Relaxed structures: C4H5NO3

Hydrostatic pressure was applied to C4H5NO3. The atoms and the lattice relaxed at each pressure.

C4H5NO3 (P212121), relaxed in HSE06+D3 (VASP):
{"group": "P2_12_12_1", "cell": {"a": 5.459, "b": 7.246, "c": 12.162}, "sites": [["C", "4a", 0.0361, 0.4086, 0.7968], ["C", "4a", 0.1467, 0.93, 0.5241], ["C", "4a", 0.1689, 0.5436, 0.8684], ["C", "4a", 0.1837, 0.8462, 0.6353], ["H", "4a", 0.0119, 0.724, 0.0825], ["H", "4a", 0.0139, 0.9717, 0.7814], ["H", "4a", 0.1447, 0.1021, 0.1691], ["H", "4a", 0.1634, 0.2962, 0.7792], ["H", "4a", 0.1999, 0.6973, 0.627], ["N", "4a", 0.054, 0.5471, 0.9677], ["O", "4a", 0.1459, 0.6428, 0.0537], ["O", "4a", 0.1485, 0.3661, 0.3454], ["O", "4a", 0.2366, 0.0906, 0.9404]]}

C4H5NO3 (P212121), relaxed in rVV10 (our DFT code):
{"group": "P2_12_12_1", "cell": {"a": 5.415, "b": 7.094, "c": 12.277}, "sites": [["C", "4a", 0.0314, 0.4035, 0.794], ["C", "4a", 0.1471, 0.925, 0.525], ["C", "4a", 0.1716, 0.5415, 0.8645], ["C", "4a", 0.188, 0.8376, 0.6357], ["H", "4a", 0.0174, 0.7234, 0.0828], ["H", "4a", 0.0257, 0.9702, 0.7826], ["H", "4a", 0.1356, 0.1118, 0.1682], ["H", "4a", 0.159, 0.2883, 0.7737], ["H", "4a", 0.2008, 0.6843, 0.6269], ["N", "4a", 0.0578, 0.546, 0.9648], ["O", "4a", 0.1419, 0.3669, 0.3402], ["O", "4a", 0.1574, 0.6455, 0.0508], ["O", "4a", 0.2376, 0.0951, 0.9403]]}

C4H5NO3 (P212121), relaxed in r2SCAN+D3(BJ) (our DFT code):
{"group": "P2_12_12_1", "cell": {"a": 5.388, "b": 7.052, "c": 12.325}, "sites": [["C", "4a", 0.0336, 0.4032, 0.7952], ["C", "4a", 0.1459, 0.9244, 0.5261], ["C", "4a", 0.1705, 0.5428, 0.865], ["C", "4a", 0.1857, 0.8368, 0.6356], ["H", "4a", 0.0125, 0.7223, 0.0799], ["H", "4a", 0.0222, 0.9686, 0.7811], ["H", "4a", 0.1382, 0.1128, 0.1679], ["H", "4a", 0.163, 0.2888, 0.7761], ["H", "4a", 0.1986, 0.6837, 0.6268], ["N", "4a", 0.0564, 0.5463, 0.9639], ["O", "4a", 0.1455, 0.3638, 0.3417], ["O", "4a", 0.1525, 0.6467, 0.048], ["O", "4a", 0.2393, 0.0961, 0.9426]]}

C4H5NO3 (P212121), relaxed in r2SCAN+rVV10 (our DFT code):
{"group": "P2_12_12_1", "cell": {"a": 5.357, "b": 6.99, "c": 12.302}, "sites": [["C", "4a", 0.0348, 0.4, 0.7942], ["C", "4a", 0.1462, 0.9232, 0.5269], ["C", "4a", 0.1726, 0.5413, 0.864], ["C", "4a", 0.1862, 0.8339, 0.6363], ["H", "4a", 0.014, 0.723, 0.0795], ["H", "4a", 0.0211, 0.9655, 0.7825], ["H", "4a", 0.1369, 0.1151, 0.1691], ["H", "4a", 0.1651, 0.2842, 0.7754], ["H", "4a", 0.1999, 0.6795, 0.627], ["N", "4a", 0.0576, 0.5457, 0.9629], ["O", "4a", 0.142, 0.3647, 0.3406], ["O", "4a", 0.1549, 0.6472, 0.047], ["O", "4a", 0.2379, 0.0962, 0.9432]]}

C4H5NO3 (P212121), at 1 GPa, relaxed in HSE06+D3 (VASP):
{"group": "P2_12_12_1", "cell": {"a": 5.315, "b": 7.037, "c": 12.049}, "sites": [["C", "4a", 0.0476, 0.4041, 0.794], ["C", "4a", 0.1297, 0.9281, 0.5235], ["C", "4a", 0.173, 0.8396, 0.6345], ["C", "4a", 0.1878, 0.5437, 0.8643], ["H", "4a", 0.0099, 0.9682, 0.7842], ["H", "4a", 0.0363, 0.7245, 0.0843], ["H", "4a", 0.1487, 0.1097, 0.1673], ["H", "4a", 0.178, 0.2889, 0.7749], ["H", "4a", 0.1866, 0.6865, 0.6247], ["N", "4a", 0.0769, 0.5469, 0.9658], ["O", "4a", 0.1263, 0.3628, 0.3391], ["O", "4a", 0.1754, 0.6462, 0.0512], ["O", "4a", 0.2456, 0.9099, 0.4377]]}

C4H5NO3 (P212121), at 1 GPa, relaxed in rVV10 (our DFT code):
{"group": "P2_12_12_1", "cell": {"a": 5.296, "b": 6.935, "c": 12.098}, "sites": [["C", "4a", 0.0455, 0.3979, 0.7914], ["C", "4a", 0.1294, 0.9248, 0.524], ["C", "4a", 0.1754, 0.8322, 0.6348], ["C", "4a", 0.1916, 0.5408, 0.8606], ["H", "4a", 0.017, 0.9639, 0.7863], ["H", "4a", 0.0412, 0.7242, 0.0848], ["H", "4a", 0.1433, 0.1177, 0.1674], ["H", "4a", 0.1753, 0.2797, 0.7707], ["H", "4a", 0.1876, 0.6758, 0.6242], ["N", "4a", 0.0811, 0.5462, 0.9633], ["O", "4a", 0.1193, 0.3649, 0.334], ["O", "4a", 0.1855, 0.6497, 0.049], ["O", "4a", 0.2444, 0.9087, 0.437]]}

C4H5NO3 (P212121), at 1 GPa, relaxed in r2SCAN+D3(BJ) (our DFT code):
{"group": "P2_12_12_1", "cell": {"a": 5.266, "b": 6.896, "c": 12.096}, "sites": [["C", "4a", 0.0474, 0.3976, 0.792], ["C", "4a", 0.1295, 0.9245, 0.5251], ["C", "4a", 0.1742, 0.832, 0.6353], ["C", "4a", 0.1906, 0.5415, 0.861], ["H", "4a", 0.0133, 0.9626, 0.7856], ["H", "4a", 0.0366, 0.7236, 0.0822], ["H", "4a", 0.1452, 0.1176, 0.1678], ["H", "4a", 0.1787, 0.2801, 0.7724], ["H", "4a", 0.1873, 0.676, 0.6247], ["N", "4a", 0.0793, 0.5461, 0.9627], ["O", "4a", 0.1222, 0.3629, 0.3356], ["O", "4a", 0.1804, 0.6502, 0.047], ["O", "4a", 0.2448, 0.9081, 0.4392]]}

C4H5NO3 (P212121), at 1 GPa, relaxed in r2SCAN+rVV10 (our DFT code):
{"group": "P2_12_12_1", "cell": {"a": 5.244, "b": 6.852, "c": 12.083}, "sites": [["C", "4a", 0.0468, 0.3959, 0.7914], ["C", "4a", 0.1302, 0.9237, 0.5254], ["C", "4a", 0.1756, 0.8301, 0.6355], ["C", "4a", 0.1909, 0.5409, 0.8604], ["H", "4a", 0.0147, 0.9612, 0.7864], ["H", "4a", 0.0373, 0.7239, 0.0823], ["H", "4a", 0.1427, 0.1191, 0.1681], ["H", "4a", 0.1788, 0.2774, 0.7717], ["H", "4a", 0.1891, 0.673, 0.6246], ["N", "4a", 0.0796, 0.5458, 0.9622], ["O", "4a", 0.1209, 0.3629, 0.3348], ["O", "4a", 0.1819, 0.6507, 0.0464], ["O", "4a", 0.246, 0.908, 0.4392]]}

C4H5NO3 (P212121), at 2 GPa, relaxed in HSE06+D3 (VASP):
{"group": "P2_12_12_1", "cell": {"a": 5.224, "b": 6.891, "c": 11.955}, "sites": [["C", "4a", 0.0543, 0.401, 0.7924], ["C", "4a", 0.1182, 0.9275, 0.5227], ["C", "4a", 0.1663, 0.8354, 0.6335], ["C", "4a", 0.1998, 0.544, 0.8616], ["H", "4a", 0.0086, 0.9657, 0.7859], ["H", "4a", 0.0524, 0.7248, 0.086], ["H", "4a", 0.1509, 0.1145, 0.1656], ["H", "4a", 0.1783, 0.6793, 0.6227], ["H", "4a", 0.1864, 0.2835, 0.7724], ["N", "4a", 0.0923, 0.5473, 0.9648], ["O", "4a", 0.1121, 0.3602, 0.3346], ["O", "4a", 0.1951, 0.6495, 0.0497], ["O", "4a", 0.2332, 0.9116, 0.4353]]}

C4H5NO3 (P212121), at 2 GPa, relaxed in rVV10 (our DFT code):
{"group": "P2_12_12_1", "cell": {"a": 5.2, "b": 6.834, "c": 11.992}, "sites": [["C", "4a", 0.0527, 0.3961, 0.7901], ["C", "4a", 0.1171, 0.9251, 0.5225], ["C", "4a", 0.168, 0.8294, 0.6333], ["C", "4a", 0.2041, 0.542, 0.8582], ["H", "4a", 0.0155, 0.9619, 0.7877], ["H", "4a", 0.0582, 0.7238, 0.0868], ["H", "4a", 0.1458, 0.122, 0.1651], ["H", "4a", 0.1777, 0.671, 0.6217], ["H", "4a", 0.1847, 0.2765, 0.7685], ["N", "4a", 0.0978, 0.5465, 0.9629], ["O", "4a", 0.1056, 0.3611, 0.3296], ["O", "4a", 0.206, 0.6528, 0.0481], ["O", "4a", 0.2313, 0.9116, 0.4339]]}

C4H5NO3 (P212121), at 2 GPa, relaxed in r2SCAN+D3(BJ) (our DFT code):
{"group": "P2_12_12_1", "cell": {"a": 5.163, "b": 6.792, "c": 11.991}, "sites": [["C", "4a", 0.0516, 0.3967, 0.7906], ["C", "4a", 0.1187, 0.9239, 0.5234], ["C", "4a", 0.1691, 0.829, 0.6337], ["C", "4a", 0.2009, 0.543, 0.8587], ["H", "4a", 0.0162, 0.9625, 0.7868], ["H", "4a", 0.0523, 0.7232, 0.0844], ["H", "4a", 0.1445, 0.1223, 0.165], ["H", "4a", 0.1793, 0.6707, 0.6224], ["H", "4a", 0.1852, 0.2782, 0.7692], ["N", "4a", 0.094, 0.5463, 0.9624], ["O", "4a", 0.1102, 0.3589, 0.3313], ["O", "4a", 0.1996, 0.6528, 0.0463], ["O", "4a", 0.2324, 0.9091, 0.4357]]}

C4H5NO3 (P212121), at 2 GPa, relaxed in r2SCAN+rVV10 (our DFT code):
{"group": "P2_12_12_1", "cell": {"a": 5.143, "b": 6.759, "c": 11.985}, "sites": [["C", "4a", 0.0504, 0.3955, 0.7902], ["C", "4a", 0.1202, 0.9233, 0.5237], ["C", "4a", 0.1712, 0.8276, 0.6339], ["C", "4a", 0.2004, 0.5426, 0.8582], ["H", "4a", 0.0179, 0.9614, 0.7874], ["H", "4a", 0.0521, 0.7233, 0.0845], ["H", "4a", 0.1416, 0.1231, 0.1653], ["H", "4a", 0.182, 0.6684, 0.6226], ["H", "4a", 0.1847, 0.2762, 0.7688], ["N", "4a", 0.0937, 0.546, 0.962], ["O", "4a", 0.11, 0.3586, 0.3308], ["O", "4a", 0.2001, 0.653, 0.0459], ["O", "4a", 0.2342, 0.9088, 0.4358]]}

C4H5NO3 (P212121), at 3 GPa, relaxed in HSE06+D3 (VASP):
{"group": "P2_12_12_1", "cell": {"a": 5.155, "b": 6.798, "c": 11.863}, "sites": [["C", "4a", 0.0561, 0.3992, 0.7908], ["C", "4a", 0.1135, 0.9268, 0.5222], ["C", "4a", 0.1645, 0.8324, 0.6332], ["C", "4a", 0.2053, 0.5442, 0.8595], ["H", "4a", 0.0107, 0.9643, 0.7877], ["H", "4a", 0.0601, 0.7251, 0.0872], ["H", "4a", 0.1491, 0.1185, 0.1648], ["H", "4a", 0.1747, 0.6743, 0.6218], ["H", "4a", 0.1899, 0.2804, 0.7699], ["N", "4a", 0.0999, 0.5473, 0.964], ["O", "4a", 0.1049, 0.3585, 0.3316], ["O", "4a", 0.2052, 0.6515, 0.0489], ["O", "4a", 0.2278, 0.912, 0.4335]]}

C4H5NO3 (P212121), at 3 GPa, relaxed in rVV10 (our DFT code):
{"group": "P2_12_12_1", "cell": {"a": 5.126, "b": 6.754, "c": 11.921}, "sites": [["C", "4a", 0.054, 0.3957, 0.7893], ["C", "4a", 0.1109, 0.9249, 0.5213], ["C", "4a", 0.1657, 0.8272, 0.632], ["C", "4a", 0.2099, 0.5432, 0.8566], ["H", "4a", 0.0195, 0.9622, 0.7883], ["H", "4a", 0.068, 0.7235, 0.0884], ["H", "4a", 0.1438, 0.1258, 0.1628], ["H", "4a", 0.1727, 0.667, 0.62], ["H", "4a", 0.1874, 0.2752, 0.7664], ["N", "4a", 0.1072, 0.5466, 0.9627], ["O", "4a", 0.0984, 0.3581, 0.3267], ["O", "4a", 0.2183, 0.6547, 0.0477], ["O", "4a", 0.2237, 0.9126, 0.4314]]}

C4H5NO3 (P212121), at 3 GPa, relaxed in r2SCAN+D3(BJ) (our DFT code):
{"group": "P2_12_12_1", "cell": {"a": 5.084, "b": 6.712, "c": 11.912}, "sites": [["C", "4a", 0.0524, 0.3967, 0.7897], ["C", "4a", 0.1126, 0.9235, 0.522], ["C", "4a", 0.1675, 0.827, 0.6323], ["C", "4a", 0.2065, 0.5445, 0.8572], ["H", "4a", 0.021, 0.9632, 0.7874], ["H", "4a", 0.0624, 0.7228, 0.0863], ["H", "4a", 0.1416, 0.1256, 0.1626], ["H", "4a", 0.1751, 0.6669, 0.6209], ["H", "4a", 0.1875, 0.2772, 0.7668], ["N", "4a", 0.1036, 0.5463, 0.9624], ["O", "4a", 0.1032, 0.3555, 0.3284], ["O", "4a", 0.2123, 0.6544, 0.0461], ["O", "4a", 0.2248, 0.9098, 0.4329]]}

C4H5NO3 (P212121), at 3 GPa, relaxed in r2SCAN+rVV10 (our DFT code):
{"group": "P2_12_12_1", "cell": {"a": 5.064, "b": 6.685, "c": 11.91}, "sites": [["C", "4a", 0.0507, 0.3961, 0.7894], ["C", "4a", 0.1136, 0.9228, 0.522], ["C", "4a", 0.1696, 0.8259, 0.6323], ["C", "4a", 0.2058, 0.5445, 0.8568], ["H", "4a", 0.0238, 0.963, 0.7877], ["H", "4a", 0.0624, 0.7227, 0.0865], ["H", "4a", 0.1383, 0.1264, 0.1623], ["H", "4a", 0.1774, 0.6649, 0.6209], ["H", "4a", 0.1865, 0.2761, 0.7662], ["N", "4a", 0.1035, 0.5459, 0.9622], ["O", "4a", 0.1034, 0.3547, 0.3279], ["O", "4a", 0.2131, 0.6547, 0.0459], ["O", "4a", 0.2258, 0.9092, 0.4327]]}

C4H5NO3 (P212121), at 4 GPa, relaxed in HSE06+D3 (VASP):
{"group": "P2_12_12_1", "cell": {"a": 5.132, "b": 6.701, "c": 11.741}, "sites": [["C", "4a", 0.0538, 0.3951, 0.7893], ["C", "4a", 0.1177, 0.9269, 0.5223], ["C", "4a", 0.169, 0.83, 0.634], ["C", "4a", 0.205, 0.5418, 0.8584], ["H", "4a", 0.0121, 0.9608, 0.7902], ["H", "4a", 0.0595, 0.7264, 0.0885], ["H", "4a", 0.1451, 0.1192, 0.1666], ["H", "4a", 0.1817, 0.67, 0.6217], ["H", "4a", 0.1868, 0.2737, 0.7689], ["N", "4a", 0.0989, 0.5466, 0.9637], ["O", "4a", 0.1033, 0.3607, 0.33], ["O", "4a", 0.2054, 0.6521, 0.0493], ["O", "4a", 0.2338, 0.915, 0.4329]]}

C4H5NO3 (P212121), at 4 GPa, relaxed in rVV10 (our DFT code):
{"group": "P2_12_12_1", "cell": {"a": 5.049, "b": 6.7, "c": 11.873}, "sites": [["C", "4a", 0.0525, 0.3971, 0.7889], ["C", "4a", 0.1071, 0.9245, 0.5199], ["C", "4a", 0.1662, 0.8263, 0.6306], ["C", "4a", 0.2129, 0.5453, 0.8556], ["H", "4a", 0.0265, 0.9644, 0.7881], ["H", "4a", 0.0752, 0.7226, 0.0899], ["H", "4a", 0.1387, 0.1283, 0.1602], ["H", "4a", 0.1702, 0.6649, 0.6188], ["H", "4a", 0.1874, 0.2764, 0.7644], ["N", "4a", 0.1142, 0.5464, 0.9629], ["O", "4a", 0.0945, 0.3539, 0.3246], ["O", "4a", 0.2184, 0.9126, 0.4289], ["O", "4a", 0.2281, 0.6555, 0.0477]]}

C4H5NO3 (P212121), at 4 GPa, relaxed in r2SCAN+D3(BJ) (our DFT code):
{"group": "P2_12_12_1", "cell": {"a": 4.985, "b": 6.674, "c": 11.863}, "sites": [["C", "4a", 0.0503, 0.4011, 0.7895], ["C", "4a", 0.1046, 0.9232, 0.5195], ["C", "4a", 0.1662, 0.827, 0.6298], ["C", "4a", 0.2112, 0.5487, 0.8562], ["H", "4a", 0.0321, 0.9693, 0.7861], ["H", "4a", 0.0744, 0.721, 0.0887], ["H", "4a", 0.1358, 0.129, 0.1576], ["H", "4a", 0.1682, 0.6658, 0.6191], ["H", "4a", 0.1875, 0.2827, 0.7636], ["N", "4a", 0.115, 0.5465, 0.9632], ["O", "4a", 0.098, 0.3488, 0.3257], ["O", "4a", 0.2133, 0.9088, 0.4288], ["O", "4a", 0.2276, 0.6555, 0.0466]]}

C4H5NO3 (P212121), at 4 GPa, relaxed in r2SCAN+rVV10 (our DFT code):
{"group": "P2_12_12_1", "cell": {"a": 4.957, "b": 6.65, "c": 11.884}, "sites": [["C", "4a", 0.0496, 0.4017, 0.7895], ["C", "4a", 0.1038, 0.9227, 0.5195], ["C", "4a", 0.167, 0.8265, 0.6296], ["C", "4a", 0.2118, 0.5497, 0.856], ["H", "4a", 0.0347, 0.9703, 0.7858], ["H", "4a", 0.0766, 0.7202, 0.0889], ["H", "4a", 0.1331, 0.1298, 0.1568], ["H", "4a", 0.1682, 0.6645, 0.619], ["H", "4a", 0.1877, 0.283, 0.7631], ["N", "4a", 0.1173, 0.5461, 0.9631], ["O", "4a", 0.0971, 0.3464, 0.3252], ["O", "4a", 0.2124, 0.9084, 0.4287], ["O", "4a", 0.231, 0.6555, 0.0463]]}
